Magnetic moments of Cr2Re2O9 (Fdd2)

The starting structure is that of Te2V2O9 (Fdd2), with V replaced by Cr, and Te replaced by Re.

VASP relaxed the atoms and the lattice in PBE+U, with PBE PAW potentials (O, Cr_pv, Re), a 520 eV cutoff, Gaussian smearing of 0.05 eV, U = 3.7 eV on Cr d and 5×5×5 k-points along the computed cell's own vectors. r2SCAN was run once at that geometry, with no U, from the same starting spins. Its potential for Cr has the 3p shell in the core. The spins are collinear and spin–orbit coupling is left out, so no moment has an orbital part. An atom's moment is the part within a sphere round it, so the atoms' moments needn't add up to the cell's. In a test, such moments on V to Ni lay typically 0.2 to 0.4 μB from measured ordered moments. In a test, a search of spin orders like the one below ended with antiparallel spins for three in four known antiferromagnets, and with parallel ones for seven in eight ferromagnets.

Computing times, on virtual CPUs of a shared server
Method | k-points | Work | Runs | Total CPU time
PBE+U (VASP) | 5×5×5 | 1 cell of 26 atoms, relaxed | 8 | 9.1 h
r2SCAN (VASP) | 5×5×5 | 1 cell of 26 atoms, fixed geometry | 1 | 2.9 h
A total includes any relaxation, mostly from another method's geometry, and further runs for band edges, spin states, other properties or references, whose cells and meshes can differ.

The PBE+U formation energy is against the pure elements, each relaxed by the same method but with no U on Cr. It includes the fitted corrections of Wang et al. (2021) that the Materials Project uses: −0.687 eV for each O and −1.999 eV for each Cr. In a test on known compounds, such values lay typically 0.05 eV per atom from measured enthalpies, and over 0.18 in one case of ten. It doesn't show whether the crystal is stable against other compounds.

The crystal is orthorhombic (Fdd2). Its 26-atom cell in JSON:
{"lattice_angstrom": [[-3.452, 0.0, -3.3197], [3.452, 0.0, -3.3197], [-3.452, -14.0246, 0.0]], "species": ["O", "O", "O", "O", "O", "O", "O", "O", "O", "O", "O", "O", "O", "O", "O", "O", "O", "O", "Cr", "Cr", "Cr", "Cr", "Re", "Re", "Re", "Re"], "fractional": [[0.1313, 0.4347, 0.8958], [0.7771, 0.2889, 0.6042], [0.2889, 0.7771, 0.3958], [0.2798, 0.2798, 0.5], [0.2936, 0.2182, 0.2995], [0.4347, 0.1313, 0.1042], [0.7569, 0.3886, 0.4001], [0.8648, 0.33, 0.1991], [0.7384, 0.907, 0.9001], [0.6687, 0.3431, 0.7995], [0.8809, 0.8139, 0.6991], [0.2182, 0.2936, 0.7005], [0.5298, 0.5298, 0.0], [0.907, 0.7384, 0.0999], [0.3431, 0.6687, 0.2005], [0.3886, 0.7569, 0.5999], [0.33, 0.8648, 0.8009], [0.8139, 0.8809, 0.3009], [0.5468, 0.042, 0.691], [0.9878, 0.101, 0.809], [0.101, 0.9878, 0.191], [0.042, 0.5468, 0.309], [0.6307, 0.4644, 0.1146], [0.0998, 0.4953, 0.6146], [0.4644, 0.6307, 0.8854], [0.4953, 0.0998, 0.3854]]}

Spin moments in μB, in the same order of atoms:
PBE+U: 0.01 −0.01 0.01 0.00 0.01 −0.01 0.02 0.02 0.02 0.01 0.02 −0.01 0.00 −0.02 −0.01 −0.02 −0.02 −0.02 2.92 −2.92 2.92 −2.92 0.04 0.04 −0.04 −0.04
r2SCAN: 0.01 −0.01 0.01 0.00 0.01 −0.01 0.02 0.02 0.02 0.01 0.02 −0.01 0.00 −0.02 −0.01 −0.02 −0.02 −0.02 2.80 −2.80 2.80 −2.80 0.07 0.07 −0.07 −0.07

Net spin moment of the 26-atom cell: PBE+U gives 0.00 μB, r2SCAN gives 0.00 μB
Formation energy: PBE+U gives −1.948 eV/atom
Volume: PBE+U gives 12.36 Å³ per atom

In PBE+U the state given has antiparallel spins that cancel, and a gap at the computed k-points. Its spins started with sizes of 4 μB on Cr. The crystal was first relaxed from a start with parallel spins, and two other patterns of signs were then tried at that geometry. The lower lay 34 meV per atom of Cr below the first state, so it was relaxed in its turn and is the one given. The first had parallel spins, with a net moment of 12.00 μB for this cell. An order that wasn't tried may lie lower. The relaxation kept the symmetry of the atoms and their starting spins. Any distortions of under 0.02 Å were then averaged out.